Relaxed structures: Zr4RuAlC2

In Zr4RuAlC2, every Zr atom was replaced by Ti, Nb or Hf. Each began in the structure of Zr4RuAlC2, and the atoms and the lattice relaxed within its symmetry.

Zr4RuAlC2 (P-6m2), relaxed in vdW-DF3-opt2 (Quantum ESPRESSO):
{"group": "P-6m2", "cell": {"a": 3.265, "c": 14.103}, "sites": [["Al", "1b", 0, 0, 0.5], ["C", "2i", "2/3", "1/3", 0.2421], ["Ru", "1c", "1/3", "2/3", 0], ["Zr", "2g", 0, 0, 0.1454], ["Zr", "2h", "1/3", "2/3", 0.3316]]}

Zr4RuAlC2 (P-6m2), relaxed in LDA (VASP):
{"group": "P-6m2", "cell": {"a": 3.229, "c": 13.989}, "sites": [["Al", "1b", 0, 0, 0.5], ["C", "2i", "2/3", "1/3", 0.2415], ["Ru", "1c", "1/3", "2/3", 0], ["Zr", "2g", 0, 0, 0.145], ["Zr", "2h", "1/3", "2/3", 0.3312]]}

Zr4RuAlC2 (P-6m2), relaxed in HSE12s (our DFT code):
{"group": "P-6m2", "cell": {"a": 3.266, "c": 14.066}, "sites": [["Al", "1b", 0, 0, 0.5], ["C", "2i", "2/3", "1/3", 0.2417], ["Ru", "1c", "1/3", "2/3", 0], ["Zr", "2g", 0, 0, 0.1442], ["Zr", "2h", "1/3", "2/3", 0.3302]]}

Ti4RuAlC2 (P-6m2), relaxed in LDA (VASP):
{"group": "P-6m2", "cell": {"a": 2.973, "c": 13.221}, "sites": [["Al", "1b", 0, 0, 0.5], ["C", "2i", "2/3", "1/3", 0.2429], ["Ru", "1c", "1/3", "2/3", 0], ["Ti", "2g", 0, 0, 0.1507], ["Ti", "2h", "1/3", "2/3", 0.3294]]}

Ti4RuAlC2 (P-6m2), relaxed in r2SCAN+SOC (our DFT code):
{"group": "P-6m2", "cell": {"a": 3.018, "c": 13.379}, "sites": [["Al", "1b", 0, 0, 0.5], ["C", "2i", "2/3", "1/3", 0.2435], ["Ru", "1c", "1/3", "2/3", 0], ["Ti", "2g", 0, 0, 0.1504], ["Ti", "2h", "1/3", "2/3", 0.329]]}

Ti4RuAlC2 (P-6m2), relaxed in HSE06 (our DFT code):
{"group": "P-6m2", "cell": {"a": 3.005, "c": 13.321}, "sites": [["Al", "1b", 0, 0, 0.5], ["C", "2i", "2/3", "1/3", 0.2437], ["Ru", "1c", "1/3", "2/3", 0], ["Ti", "2g", 0, 0, 0.1494], ["Ti", "2h", "1/3", "2/3", 0.3282]]}

Ti4RuAlC2 (P-6m2), relaxed in HSE12s (our DFT code):
{"group": "P-6m2", "cell": {"a": 3.001, "c": 13.291}, "sites": [["Al", "1b", 0, 0, 0.5], ["C", "2i", "2/3", "1/3", 0.2436], ["Ru", "1c", "1/3", "2/3", 0], ["Ti", "2g", 0, 0, 0.1491], ["Ti", "2h", "1/3", "2/3", 0.3281]]}

Nb4RuAlC2 (P-6m2), relaxed in LDA (VASP):
{"group": "P-6m2", "cell": {"a": 3.069, "c": 13.592}, "sites": [["Al", "1b", 0, 0, 0.5], ["C", "2i", "2/3", "1/3", 0.2453], ["Nb", "2g", 0, 0, 0.1534], ["Nb", "2h", "1/3", "2/3", 0.3369], ["Ru", "1c", "1/3", "2/3", 0]]}

Nb4RuAlC2 (P-6m2), relaxed in r2SCAN+SOC (our DFT code):
{"group": "P-6m2", "cell": {"a": 3.091, "c": 13.725}, "sites": [["Al", "1b", 0, 0, 0.5], ["C", "2i", "2/3", "1/3", 0.2448], ["Nb", "2g", 0, 0, 0.1534], ["Nb", "2h", "1/3", "2/3", 0.3363], ["Ru", "1c", "1/3", "2/3", 0]]}

Nb4RuAlC2 (P-6m2), relaxed in HSE06 (our DFT code):
{"group": "P-6m2", "cell": {"a": 3.077, "c": 13.648}, "sites": [["Al", "1b", 0, 0, 0.5], ["C", "2i", "2/3", "1/3", 0.2443], ["Nb", "2g", 0, 0, 0.1535], ["Nb", "2h", "1/3", "2/3", 0.336], ["Ru", "1c", "1/3", "2/3", 0]]}

Nb4RuAlC2 (P-6m2), relaxed in HSE12s (our DFT code):
{"group": "P-6m2", "cell": {"a": 3.072, "c": 13.622}, "sites": [["Al", "1b", 0, 0, 0.5], ["C", "2i", "2/3", "1/3", 0.2439], ["Nb", "2g", 0, 0, 0.1531], ["Nb", "2h", "1/3", "2/3", 0.3357], ["Ru", "1c", "1/3", "2/3", 0]]}

Hf4RuAlC2 (P-6m2), relaxed in vdW-DF3-opt2 (Quantum ESPRESSO):
{"group": "P-6m2", "cell": {"a": 3.214, "c": 13.987}, "sites": [["Al", "1b", 0, 0, 0.5], ["C", "2i", "2/3", "1/3", 0.2439], ["Hf", "2g", 0, 0, 0.1457], ["Hf", "2h", "1/3", "2/3", 0.3322], ["Ru", "1c", "1/3", "2/3", 0]]}

Hf4RuAlC2 (P-6m2), relaxed in LDA (VASP):
{"group": "P-6m2", "cell": {"a": 3.179, "c": 13.871}, "sites": [["Al", "1b", 0, 0, 0.5], ["C", "2i", "2/3", "1/3", 0.2432], ["Hf", "2g", 0, 0, 0.1455], ["Hf", "2h", "1/3", "2/3", 0.3317], ["Ru", "1c", "1/3", "2/3", 0]]}

Hf4RuAlC2 (P-6m2), relaxed in r2SCAN+SOC (our DFT code):
{"group": "P-6m2", "cell": {"a": 3.226, "c": 14.017}, "sites": [["Al", "1b", 0, 0, 0.5], ["C", "2i", "2/3", "1/3", 0.2449], ["Hf", "2g", 0, 0, 0.1456], ["Hf", "2h", "1/3", "2/3", 0.3321], ["Ru", "1c", "1/3", "2/3", 0]]}

Hf4RuAlC2 (P-6m2), relaxed in HSE06 (our DFT code):
{"group": "P-6m2", "cell": {"a": 3.232, "c": 14.016}, "sites": [["Al", "1b", 0, 0, 0.5], ["C", "2i", "2/3", "1/3", 0.2444], ["Hf", "2g", 0, 0, 0.1448], ["Hf", "2h", "1/3", "2/3", 0.3314], ["Ru", "1c", "1/3", "2/3", 0]]}

Hf4RuAlC2 (P-6m2), relaxed in HSE12s (our DFT code):
{"group": "P-6m2", "cell": {"a": 3.236, "c": 13.991}, "sites": [["Al", "1b", 0, 0, 0.5], ["C", "2i", "2/3", "1/3", 0.244], ["Hf", "2g", 0, 0, 0.1441], ["Hf", "2h", "1/3", "2/3", 0.3309], ["Ru", "1c", "1/3", "2/3", 0]]}

Ti4RuAlC2 (P-6m2), held on the lattice of Zr4RuAlC2, relaxed in r2SCAN (our DFT code):
{"group": "P-6m2", "cell": {"a": 3.282, "c": 14.129}, "sites": [["Al", "1b", 0, 0, 0.5], ["C", "2i", "2/3", "1/3", 0.235], ["Ru", "1c", "1/3", "2/3", 0], ["Ti", "2g", 0, 0, 0.1449], ["Ti", "2h", "1/3", "2/3", 0.3113]]}

Ti4RuAlC2 (P-6m2), held on the lattice of Zr4RuAlC2, relaxed in LDA (VASP):
{"group": "P-6m2", "cell": {"a": 3.229, "c": 13.988}, "sites": [["Al", "1b", 0, 0, 0.5], ["C", "2i", "2/3", "1/3", 0.2331], ["Ru", "1c", "1/3", "2/3", 0], ["Ti", "2g", 0, 0, 0.1452], ["Ti", "2h", "1/3", "2/3", 0.31]]}

Ti4RuAlC2 (P-6m2), held on the lattice of Zr4RuAlC2, relaxed in r2SCAN+SOC (our DFT code):
{"group": "P-6m2", "cell": {"a": 3.282, "c": 14.129}, "sites": [["Al", "1b", 0, 0, 0.5], ["C", "2i", "2/3", "1/3", 0.2351], ["Ru", "1c", "1/3", "2/3", 0], ["Ti", "2g", 0, 0, 0.145], ["Ti", "2h", "1/3", "2/3", 0.3113]]}

Ti4RuAlC2 (P-6m2), held on the lattice of Zr4RuAlC2, relaxed in HSE06 (our DFT code):
{"group": "P-6m2", "cell": {"a": 3.265, "c": 14.102}, "sites": [["Al", "1b", 0, 0, 0.5], ["C", "2i", "2/3", "1/3", 0.2352], ["Ru", "1c", "1/3", "2/3", 0], ["Ti", "2g", 0, 0, 0.1447], ["Ti", "2h", "1/3", "2/3", 0.3109]]}

Ti4RuAlC2 (P-6m2), held on the lattice of Zr4RuAlC2, relaxed in HSE12s (our DFT code) (doubtful: this method may have relaxed the cell to another structure than the given one):
{"group": "P-6m2", "cell": {"a": 3.267, "c": 14.065}, "sites": [["Al", "1b", 0, 0, 0.5], ["C", "2i", "2/3", "1/3", 0.2365], ["Ru", "1c", "1/3", "2/3", 0], ["Ti", "2g", 0, 0, 0.138], ["Ti", "2h", "1/3", "2/3", 0.3092]]}
